Relaxed structures: MgLaYAl

In MgLaYAl, every La atom was replaced by Sc or Lu. Each began in the structure of MgLaYAl, and the atoms and the lattice relaxed within its symmetry.

MgLaYAl (F-43m), relaxed in LDA (GPAW):
{"group": "F-43m", "cell": {"a": 7.382}, "sites": [["Al", "4d", 0.25, 0.25, 0.75], ["La", "4a", 0, 0, 0], ["Mg", "4c", 0.25, 0.25, 0.25], ["Y", "4b", 0, 0, 0.5]]}

MgLaYAl (F-43m), relaxed in MS1 (VASP):
{"group": "F-43m", "cell": {"a": 7.545}, "sites": [["Al", "4d", 0.25, 0.25, 0.75], ["La", "4a", 0, 0, 0], ["Mg", "4c", 0.25, 0.25, 0.25], ["Y", "4b", 0, 0, 0.5]]}

MgLaYAl (F-43m), relaxed in HSE06 (VASP):
{"group": "F-43m", "cell": {"a": 7.551}, "sites": [["Al", "4d", 0.25, 0.25, 0.75], ["La", "4a", 0, 0, 0], ["Mg", "4c", 0.25, 0.25, 0.25], ["Y", "4b", 0, 0, 0.5]]}

MgLaYAl (F-43m), relaxed in N12-SX (VASP):
{"group": "F-43m", "cell": {"a": 7.594}, "sites": [["Al", "4d", 0.25, 0.25, 0.75], ["La", "4a", 0, 0, 0], ["Mg", "4c", 0.25, 0.25, 0.25], ["Y", "4b", 0, 0, 0.5]]}

MgScYAl (F-43m), relaxed in PBEsol (VASP):
{"group": "F-43m", "cell": {"a": 7.081}, "sites": [["Al", "4d", 0.25, 0.25, 0.75], ["Mg", "4c", 0.25, 0.25, 0.25], ["Sc", "4a", 0, 0, 0], ["Y", "4b", 0, 0, 0.5]]}

MgScYAl (F-43m), relaxed in LDA (GPAW):
{"group": "F-43m", "cell": {"a": 6.994}, "sites": [["Al", "4d", 0.25, 0.25, 0.75], ["Mg", "4c", 0.25, 0.25, 0.25], ["Sc", "4a", 0, 0, 0], ["Y", "4b", 0, 0, 0.5]]}

MgScYAl (F-43m), relaxed in MS1 (VASP):
{"group": "F-43m", "cell": {"a": 7.157}, "sites": [["Al", "4d", 0.25, 0.25, 0.75], ["Mg", "4c", 0.25, 0.25, 0.25], ["Sc", "4a", 0, 0, 0], ["Y", "4b", 0, 0, 0.5]]}

MgScYAl (F-43m), relaxed in HSE06 (VASP):
{"group": "F-43m", "cell": {"a": 7.133}, "sites": [["Al", "4d", 0.25, 0.25, 0.75], ["Mg", "4c", 0.25, 0.25, 0.25], ["Sc", "4a", 0, 0, 0], ["Y", "4b", 0, 0, 0.5]]}

MgScYAl (F-43m), relaxed in N12-SX (VASP):
{"group": "F-43m", "cell": {"a": 7.161}, "sites": [["Al", "4d", 0.25, 0.25, 0.75], ["Mg", "4c", 0.25, 0.25, 0.25], ["Sc", "4a", 0, 0, 0], ["Y", "4b", 0, 0, 0.5]]}

MgLuYAl (F-43m), relaxed in LDA (GPAW):
{"group": "F-43m", "cell": {"a": 7.1}, "sites": [["Al", "4d", 0.25, 0.25, 0.75], ["Lu", "4a", 0, 0, 0], ["Mg", "4c", 0.25, 0.25, 0.25], ["Y", "4b", 0, 0, 0.5]]}

MgLuYAl (F-43m), relaxed in r2SCAN (VASP):
{"group": "F-43m", "cell": {"a": 7.265}, "sites": [["Al", "4d", 0.25, 0.25, 0.75], ["Lu", "4a", 0, 0, 0], ["Mg", "4c", 0.25, 0.25, 0.25], ["Y", "4b", 0, 0, 0.5]]}

MgLuYAl (F-43m), relaxed in MS1 (VASP):
{"group": "F-43m", "cell": {"a": 7.253}, "sites": [["Al", "4d", 0.25, 0.25, 0.75], ["Lu", "4a", 0, 0, 0], ["Mg", "4c", 0.25, 0.25, 0.25], ["Y", "4b", 0, 0, 0.5]]}

MgLuYAl (F-43m), relaxed in HSE06 (VASP):
{"group": "F-43m", "cell": {"a": 7.281}, "sites": [["Al", "4d", 0.25, 0.25, 0.75], ["Lu", "4a", 0, 0, 0], ["Mg", "4c", 0.25, 0.25, 0.25], ["Y", "4b", 0, 0, 0.5]]}

MgLuYAl (F-43m), relaxed in N12-SX (VASP):
{"group": "F-43m", "cell": {"a": 7.26}, "sites": [["Al", "4d", 0.25, 0.25, 0.75], ["Lu", "4a", 0, 0, 0], ["Mg", "4c", 0.25, 0.25, 0.25], ["Y", "4b", 0, 0, 0.5]]}

MgLuYAl (F-43m), held on the lattice of MgLaYAl, relaxed in PBEsol (VASP):
{"group": "F-43m", "cell": {"a": 7.465}, "sites": [["Al", "4d", 0.25, 0.25, 0.75], ["Lu", "4a", 0, 0, 0], ["Mg", "4c", 0.25, 0.25, 0.25], ["Y", "4b", 0, 0, 0.5]]}

MgLuYAl (F-43m), held on the lattice of MgLaYAl, relaxed in LDA (GPAW):
{"group": "F-43m", "cell": {"a": 7.382}, "sites": [["Al", "4d", 0.25, 0.25, 0.75], ["Lu", "4a", 0, 0, 0], ["Mg", "4c", 0.25, 0.25, 0.25], ["Y", "4b", 0, 0, 0.5]]}

MgLuYAl (F-43m), held on the lattice of MgLaYAl, relaxed in r2SCAN (VASP):
{"group": "F-43m", "cell": {"a": 7.562}, "sites": [["Al", "4d", 0.25, 0.25, 0.75], ["Lu", "4a", 0, 0, 0], ["Mg", "4c", 0.25, 0.25, 0.25], ["Y", "4b", 0, 0, 0.5]]}

MgLuYAl (F-43m), held on the lattice of MgLaYAl, relaxed in MS1 (VASP):
{"group": "F-43m", "cell": {"a": 7.545}, "sites": [["Al", "4d", 0.25, 0.25, 0.75], ["Lu", "4a", 0, 0, 0], ["Mg", "4c", 0.25, 0.25, 0.25], ["Y", "4b", 0, 0, 0.5]]}

MgLuYAl (F-43m), held on the lattice of MgLaYAl, relaxed in HSE06 (VASP):
{"group": "F-43m", "cell": {"a": 7.551}, "sites": [["Al", "4d", 0.25, 0.25, 0.75], ["Lu", "4a", 0, 0, 0], ["Mg", "4c", 0.25, 0.25, 0.25], ["Y", "4b", 0, 0, 0.5]]}

MgLuYAl (F-43m), held on the lattice of MgLaYAl, relaxed in N12-SX (VASP):
{"group": "F-43m", "cell": {"a": 7.594}, "sites": [["Al", "4d", 0.25, 0.25, 0.75], ["Lu", "4a", 0, 0, 0], ["Mg", "4c", 0.25, 0.25, 0.25], ["Y", "4b", 0, 0, 0.5]]}
